Relaxed structures: SnGe4SeTe4

In SnGe4SeTe4, one Te atom in 12 (site 4 of 4) was replaced by P, As or I. All runs used one cell of 30 atoms, in which the atoms and the lattice relaxed.

P substituting for Te (site 4 of 4) in SnGe4SeTe4 (Cm), 1 in 12, relaxed in r2SCAN+rVV10:
30
Lattice="-6.1579 -3.5552 -0.0213 -6.2003 3.6287 -0.0106 -2.099 -1.2119 -17.779" pbc="T T T"
Ge -8.014 -4.627 -17.491
Ge -6.205 -1.477 -17.487
Ge -10.582 -1.007 -17.498
P -6.193 -3.576 -16.168
Te -8.274 0.028 -16.18
Te -4.156 0.004 -16.169
Sn -8.207 -2.406 -14.052
Sn -4.214 -2.433 -14.056
Sn -6.229 1.279 -14.042
Se -10.278 -1.182 -12.55
Se -2.132 -1.231 -12.531
Se -6.205 -1.126 -12.539
Ge -6.19 -3.574 -10.605
Ge -8.274 0.031 -10.63
Ge -4.153 0.003 -10.619
Te -8.249 -2.362 -9.118
Te -4.133 -2.386 -9.103
Te -6.213 1.221 -9.107
Ge -6.19 -1.173 -6.996
Ge -2.07 -1.195 -6.978
Ge -10.311 -1.146 -7.007
Te -6.173 -3.564 -5.508
Te -8.25 0.039 -5.51
Te -4.133 0.02 -5.499
Ge -4.114 -2.375 -3.377
Ge -8.229 -2.349 -3.366
Ge -6.191 1.232 -3.355
Te -6.174 -1.158 -1.899
Te -2.056 -1.187 -1.882
Te -10.29 -1.139 -1.91

P substituting for Te (site 4 of 4) in SnGe4SeTe4 (Cm), 1 in 12, relaxed in rVV10:
30
Lattice="-6.308 -3.6419 -0.0154 -6.3538 3.7212 -0.0077 -2.1361 -1.2333 -18.3119" pbc="T T T"
Ge -8.186 -4.726 -17.983
Ge -6.34 -1.51 -17.986
Ge -10.831 -1.014 -17.993
P -6.324 -3.651 -16.653
Te -8.458 0.042 -16.661
Te -4.239 0.017 -16.653
Sn -4.306 -2.486 -14.456
Sn -8.414 -2.453 -14.438
Sn -6.377 1.303 -14.431
Se -2.17 -1.253 -12.908
Se -10.526 -1.193 -12.917
Se -6.342 -1.156 -12.909
Ge -6.34 -3.66 -10.921
Ge -8.475 0.034 -10.94
Ge -4.254 0.007 -10.932
Te -8.444 -2.416 -9.408
Te -4.227 -2.441 -9.401
Te -6.36 1.258 -9.401
Ge -10.56 -1.172 -7.206
Ge -6.34 -1.196 -7.198
Ge -2.118 -1.223 -7.184
Te -6.318 -3.648 -5.694
Te -8.447 0.047 -5.692
Te -4.228 0.024 -5.684
Ge -4.211 -2.431 -3.47
Ge -8.428 -2.4 -3.446
Ge -6.338 1.264 -3.438
Te -10.538 -1.158 -1.97
Te -6.317 -1.184 -1.962
Te -2.1 -1.213 -1.953

As substituting for Te (site 4 of 4) in SnGe4SeTe4 (Cm), 1 in 12, relaxed in r2SCAN+rVV10:
30
Lattice="-6.1705 -3.5625 -0.0241 -6.2194 3.6473 -0.012 -2.1095 -1.2179 -17.7723" pbc="T T T"
Ge -8.1 -4.677 -17.523
Ge -6.229 -1.407 -17.517
Ge -10.552 -1.043 -17.529
Te -8.303 0.032 -16.181
Te -4.173 0.004 -16.169
As -6.213 -3.587 -16.137
Sn -8.24 -2.406 -14.023
Sn -4.219 -2.436 -14.022
Sn -6.253 1.277 -14.011
Se -10.321 -1.17 -12.536
Se -2.129 -1.229 -12.515
Se -6.223 -1.143 -12.524
Ge -6.206 -3.583 -10.594
Ge -8.297 0.035 -10.605
Ge -4.167 0.007 -10.593
Te -8.27 -2.366 -9.112
Te -4.145 -2.393 -9.099
Te -6.233 1.231 -9.1
Ge -6.207 -1.171 -6.99
Ge -2.076 -1.199 -6.974
Ge -10.337 -1.142 -7.002
Te -6.186 -3.571 -5.516
Te -8.273 0.047 -5.515
Te -4.144 0.022 -5.503
Ge -4.122 -2.38 -3.386
Ge -8.251 -2.349 -3.382
Ge -6.208 1.239 -3.37
Te -6.188 -1.158 -1.919
Te -2.059 -1.189 -1.902
Te -10.317 -1.133 -1.931

As substituting for Te (site 4 of 4) in SnGe4SeTe4 (Cm), 1 in 12, relaxed in rVV10:
30
Lattice="-6.3213 -3.6496 -0.0151 -6.3665 3.728 -0.0075 -2.1399 -1.2355 -18.3356" pbc="T T T"
Ge -10.786 -1.06 -18.052
Ge -8.276 -4.778 -18.047
Ge -6.356 -1.433 -18.045
Te -8.478 0.04 -16.689
Te -4.249 0.015 -16.681
As -6.342 -3.662 -16.633
Sn -8.432 -2.458 -14.436
Sn -4.309 -2.488 -14.444
Sn -6.39 1.305 -14.428
Se -10.559 -1.192 -12.918
Se -6.357 -1.171 -12.911
Se -2.16 -1.247 -12.906
Ge -6.352 -3.667 -10.929
Ge -8.49 0.034 -10.935
Ge -4.261 0.008 -10.928
Te -8.46 -2.42 -9.413
Te -4.235 -2.445 -9.407
Te -6.372 1.261 -9.406
Ge -10.581 -1.173 -7.211
Ge -6.351 -1.199 -7.203
Ge -2.121 -1.225 -7.193
Te -6.329 -3.654 -5.705
Te -8.463 0.047 -5.704
Te -4.236 0.024 -5.696
Ge -8.446 -2.406 -3.466
Ge -4.217 -2.435 -3.48
Ge -6.352 1.266 -3.459
Te -10.559 -1.162 -1.992
Te -6.331 -1.186 -1.985
Te -2.103 -1.214 -1.972

I substituting for Te (site 4 of 4) in SnGe4SeTe4 (Cm), 1 in 12, relaxed in r2SCAN+rVV10:
30
Lattice="-6.259 -3.6136 0.0259 -6.2438 3.5873 0.013 -2.0308 -1.1725 -18.1273" pbc="T T T"
I -6.22 -3.591 -16.552
Te -4.12 0.024 -16.559
Te -8.283 0.007 -16.546
Sn -8.361 -2.394 -14.086
Sn -4.135 -2.388 -14.106
Sn -6.239 1.157 -14.098
Se -10.432 -1.232 -12.583
Se -6.268 -1.217 -12.596
Se -2.099 -1.212 -12.601
Ge -4.127 0.018 -10.656
Ge -6.226 -3.595 -10.615
Ge -8.292 0.004 -10.643
Te -8.333 -2.413 -9.119
Te -4.161 -2.402 -9.131
Te -6.241 1.191 -9.132
Ge -10.366 -1.185 -7.065
Ge -6.194 -1.184 -7.078
Ge -2.033 -1.174 -7.086
Te -4.144 -0.007 -5.558
Te -6.227 -3.595 -5.546
Te -8.322 0.003 -5.545
Ge -4.116 -2.377 -3.597
Ge -8.299 -2.387 -3.514
Ge -6.201 1.208 -3.527
Te -10.404 -1.211 -1.979
Te -6.236 -1.203 -1.992
Te -2.061 -1.19 -2.012
Ge -4.158 0.212 -0.052
Ge -8.139 -0.12 -0.039
Ge -0.175 -0.101 -0.034

I substituting for Te (site 4 of 4) in SnGe4SeTe4 (Cm), 1 in 12, relaxed in rVV10:
30
Lattice="-6.5016 -3.7537 0.029 -6.4516 3.6672 0.0145 -2.1037 -1.2145 -18.3908" pbc="T T T"
Ge -2.278 -1.315 -18.382
I -6.451 -3.725 -16.797
Te -8.57 -0.03 -16.788
Te -4.261 0.014 -16.802
Sn -8.616 -2.483 -14.269
Sn -4.251 -2.454 -14.29
Sn -6.408 1.2 -14.283
Se -10.758 -1.277 -12.813
Se -6.435 -1.258 -12.828
Se -2.119 -1.223 -12.845
Ge -6.476 -3.739 -10.789
Ge -8.614 -0.047 -10.796
Ge -4.298 -0.015 -10.81
Te -8.635 -2.52 -9.298
Te -4.316 -2.492 -9.312
Te -6.45 1.203 -9.313
Ge -6.463 -1.268 -7.154
Ge -2.142 -1.237 -7.166
Ge -10.781 -1.296 -7.139
Te -4.306 -0.03 -5.659
Te -6.486 -3.745 -5.641
Te -8.631 -0.046 -5.645
Ge -4.301 -2.483 -3.56
Ge -6.446 1.204 -3.552
Ge -8.632 -2.517 -3.537
Te -10.798 -1.313 -2.008
Te -6.487 -1.274 -2.022
Te -2.151 -1.242 -2.042
Ge -8.432 -0.16 0.015
Ge -4.304 0.198 0.001
